Orthorhombic SrCaPt2Ga from first principles

This crystal was derived from Ca2Pt2Ga (Immm) by replacing 50% of the Ca by Sr in an ordered pattern.

How was it computed?
The geometry is from r2SCAN (our DFT code, 500 eV cutoff) under symmetry constraints. Values from the hybrid HSE06 (our DFT code), PBEsol (our DFT code) and the machine-learned potential SevenNet-0 follow a separate relaxation.

Computing times, on virtual CPUs of a shared AMD EPYC server
Method | k-points | One run
r2SCAN (our DFT code) | 11×11×11 | 3.2 min on 1 CPU
PBEsol (our DFT code) | 11×11×11 | 1.8 min on 1 CPU
r2SCAN+SOC (our DFT code) | 11×11×11 | 4 min on 4 CPUs
HSE06 (our DFT code) | 9×9×9 | 87 s on 8 CPUs
HSEsol (our DFT code) | 9×9×9 | 88 s on 8 CPUs
SevenNet-0 | n/a | under 1 s on 1 CPU
One run is the wall time to compute the 5-atom cell from scratch, at fixed geometry with those k-points, plus any analysis of its bands, orbitals and charges, which differs between methods.

HSE06 tends to make a metal's bands too wide and its moments too large, so a GGA is often nearer to measurement. The density of states is a broadened average over interpolated bands, and can be 20% or more from the value at the Fermi level itself. The k-mesh alone can make changes of about 3% in the density of states, so its trend here is hardly resolved.

What does the calculation predict?
Property | Method and value
Formation energy (eV/atom) | r2SCAN gives −0.962, HSE06 gives −0.964, PBEsol gives −0.864, SevenNet-0 gives −0.920
Volume per atom (Å³) | r2SCAN gives 22.43, HSE06 gives 22.66, PBEsol gives 21.87, SevenNet-0 gives 22.83
Bulk modulus (GPa) | HSE06 gives 73, PBEsol gives 81, SevenNet-0 gives 74
Density of states at E_F (states/eV per atom) | r2SCAN gives 0.36, HSE06 gives 0.29, PBEsol gives 0.40
Shear modulus (GPa) | HSE06 gives 35, PBEsol gives 36, SevenNet-0 gives 20
Debye temperature from elasticity (K) | HSE06 gives 237, PBEsol gives 240, SevenNet-0 gives 180

It has no band gap in r2SCAN. It has none in HSE06 or HSEsol either. TM in the program VASP has no result, as it failed a test of convergence.

What is known of its stability?
At 0 K, r2SCAN finds no imaginary vibration at the zone centre.

Where are the atoms?
Orthorhombic, Imm2 (No. 44), with a = 4.244 Å, b = 5.713 Å, c = 9.250 Å
Sr 2a (0, 0, 0.697)
Ca 2a (0, 0, 0.309)
Ga 2b (0, 1/2, 0.496)
Pt 4d (0, 0.252, 0.999)